Relaxed structures: CaNbO3

Films of CaNbO3 with (100) faces were cut to different thicknesses. Each has the bulk's composition, and bare surfaces. The in-plane lattice was held at the bulk's, and all atoms relaxed.

The (100) surface of CaNbO3 (Pnma), 5.6 Å film, relaxed in r2SCAN:
20
Lattice="7.8778 0 0 0 5.4917 0 0 0 18.1134" pbc="T T F"
O 4.057 3.915 6.687
O 7.76 3.915 6.687
Ca 1.969 2.887 7.193
Ca 5.908 2.599 7.522
O 5.908 0.284 7.768
Nb 3.967 5.331 7.858
Nb 7.85 5.331 7.858
O 1.969 5.093 8.067
O 0.296 1.797 8.44
O 3.642 1.797 8.44
O 4.235 4.543 9.673
O 7.581 4.543 9.673
O 5.908 2.347 10.046
Nb 0.028 2.585 10.255
Nb 3.911 2.585 10.255
O 1.969 3.03 10.346
Ca 1.969 5.345 10.592
Ca 5.908 0.142 10.921
O 0.118 1.169 11.427
O 3.821 1.169 11.427

The (100) surface of CaNbO3 (Pnma), 5.6 Å film, relaxed in PBEsol:
20
Lattice="7.8422 0 0 0 5.4608 0 0 0 18.1134" pbc="T T F"
O 4.035 3.887 6.693
O 7.728 3.887 6.693
Ca 1.961 2.888 7.188
Ca 5.882 2.589 7.542
O 5.882 0.282 7.768
Nb 3.951 5.301 7.876
Nb 7.813 5.301 7.876
O 1.961 5.058 8.066
O 0.304 1.786 8.433
O 3.617 1.786 8.433
O 4.225 4.517 9.681
O 7.538 4.517 9.681
O 5.882 2.328 10.048
Nb 0.03 2.57 10.238
Nb 3.891 2.57 10.238
O 1.961 3.013 10.345
Ca 1.961 5.32 10.572
Ca 5.882 0.157 10.925
O 0.114 1.156 11.421
O 3.807 1.156 11.421

The (100) surface of CaNbO3 (Pnma), 8.5 Å film, relaxed in r2SCAN:
30
Lattice="7.8778 0 0 0 5.4917 0 0 0 20.9303" pbc="T T F"
O 4.078 3.753 6.729
O 7.738 3.753 6.729
Ca 1.969 2.79 7.401
O 5.908 0.45 7.517
O 1.969 5.201 7.733
Nb 3.995 5.347 7.663
Nb 7.821 5.347 7.663
Ca 5.908 2.703 7.807
O 0.334 1.67 8.766
O 3.604 1.67 8.766
O 4.217 4.471 9.42
O 7.6 4.471 9.42
Ca 1.969 0.066 10.11
O 5.908 2.318 10.299
Nb 0 2.746 10.465
Nb 3.939 2.746 10.465
O 1.969 3.174 10.631
Ca 5.908 5.426 10.82
O 0.278 1.021 11.511
O 3.661 1.021 11.511
O 4.273 3.821 12.164
O 7.543 3.821 12.164
Ca 1.969 2.789 13.124
O 5.908 0.291 13.198
Nb 0.057 0.145 13.268
Nb 3.882 0.145 13.268
O 1.969 5.042 13.413
Ca 5.908 2.702 13.529
O 0.14 1.739 14.201
O 3.799 1.739 14.201

The (100) surface of CaNbO3 (Pnma), 8.5 Å film, relaxed in PBEsol:
30
Lattice="7.8422 0 0 0 5.4608 0 0 0 20.9303" pbc="T T F"
O 4.055 3.698 6.764
O 7.708 3.698 6.764
O 5.882 0.425 7.478
Ca 1.961 2.79 7.469
O 1.961 5.172 7.731
Nb 3.98 5.312 7.681
Nb 7.784 5.312 7.681
Ca 5.882 2.667 7.838
O 0.299 1.633 8.76
O 3.622 1.633 8.76
O 4.214 4.449 9.422
O 7.549 4.449 9.422
Ca 1.961 0.07 10.099
O 5.882 2.312 10.357
Nb 0 2.73 10.465
Nb 3.921 2.73 10.465
O 1.961 3.149 10.573
Ca 5.882 5.391 10.831
O 0.293 1.012 11.508
O 3.628 1.012 11.508
O 4.22 3.828 12.171
O 7.543 3.828 12.171
Ca 1.961 2.794 13.093
Nb 0.058 0.149 13.249
Nb 3.863 0.149 13.249
O 5.882 0.288 13.199
Ca 5.882 2.671 13.461
O 1.961 5.036 13.452
O 0.134 1.763 14.166
O 3.787 1.763 14.166

The (100) surface of CaNbO3 (Pnma), 11.3 Å film, relaxed in r2SCAN:
40
Lattice="7.8778 0 0 0 5.4917 0 0 0 23.7473" pbc="T T F"
O 4.077 3.745 6.731
O 7.739 3.745 6.731
Ca 1.969 2.783 7.407
O 5.908 0.458 7.454
Nb 3.998 5.342 7.656
Nb 7.819 5.342 7.656
Ca 5.908 2.699 7.781
O 1.969 5.168 7.761
O 0.327 1.659 8.766
O 3.612 1.659 8.766
O 4.233 4.501 9.428
O 7.583 4.501 9.428
Ca 1.969 0.092 10.134
O 5.908 2.314 10.275
Nb 3.944 2.752 10.437
Nb 7.873 2.752 10.437
O 1.969 3.189 10.556
Ca 5.908 5.475 10.812
O 0.327 1.117 11.619
O 3.612 1.117 11.619
O 4.266 3.863 12.128
O 7.551 3.863 12.128
Ca 1.969 2.729 12.935
O 5.908 0.443 13.191
Nb 0.005 0.006 13.31
Nb 3.934 0.006 13.31
O 1.969 5.06 13.472
Ca 5.908 2.837 13.613
O 0.295 1.755 14.319
O 3.644 1.755 14.319
O 4.266 4.404 14.981
O 7.55 4.404 14.981
O 5.908 2.423 15.987
Ca 1.969 5.445 15.966
Nb 0.059 2.596 16.091
Nb 3.88 2.596 16.091
Ca 5.908 0.037 16.34
O 1.969 3.204 16.293
O 0.138 0.999 17.016
O 3.8 0.999 17.016

The (100) surface of CaNbO3 (Pnma), 11.3 Å film, relaxed in PBEsol:
40
Lattice="7.8422 0 0 0 5.4608 0 0 0 23.7473" pbc="T T F"
O 4.053 3.711 6.761
O 7.71 3.711 6.761
O 5.882 0.445 7.465
Ca 1.961 2.799 7.471
Nb 3.979 5.318 7.686
Nb 7.784 5.318 7.686
Ca 5.882 2.677 7.812
O 1.961 5.165 7.76
O 0.31 1.643 8.759
O 3.611 1.643 8.759
O 4.222 4.48 9.438
O 7.541 4.48 9.438
Ca 1.961 0.091 10.141
O 5.882 2.298 10.293
Nb 3.929 2.732 10.445
Nb 7.834 2.732 10.445
O 1.961 3.167 10.535
Ca 5.882 5.442 10.834
O 0.324 1.11 11.616
O 3.597 1.11 11.616
O 4.245 3.84 12.131
O 7.518 3.84 12.131
Ca 1.961 2.712 12.913
O 5.882 0.436 13.212
Nb 0.008 0.001 13.302
Nb 3.913 0.001 13.302
O 1.961 5.029 13.454
Ca 5.882 2.821 13.606
O 0.301 1.749 14.309
O 3.62 1.749 14.309
O 4.231 4.374 14.988
O 7.532 4.374 14.988
Ca 1.961 5.407 15.936
O 5.882 2.435 15.987
Nb 0.058 2.587 16.062
Nb 3.863 2.587 16.062
Ca 5.882 0.068 16.277
O 1.961 3.175 16.282
O 0.132 0.981 16.986
O 3.789 0.981 16.986
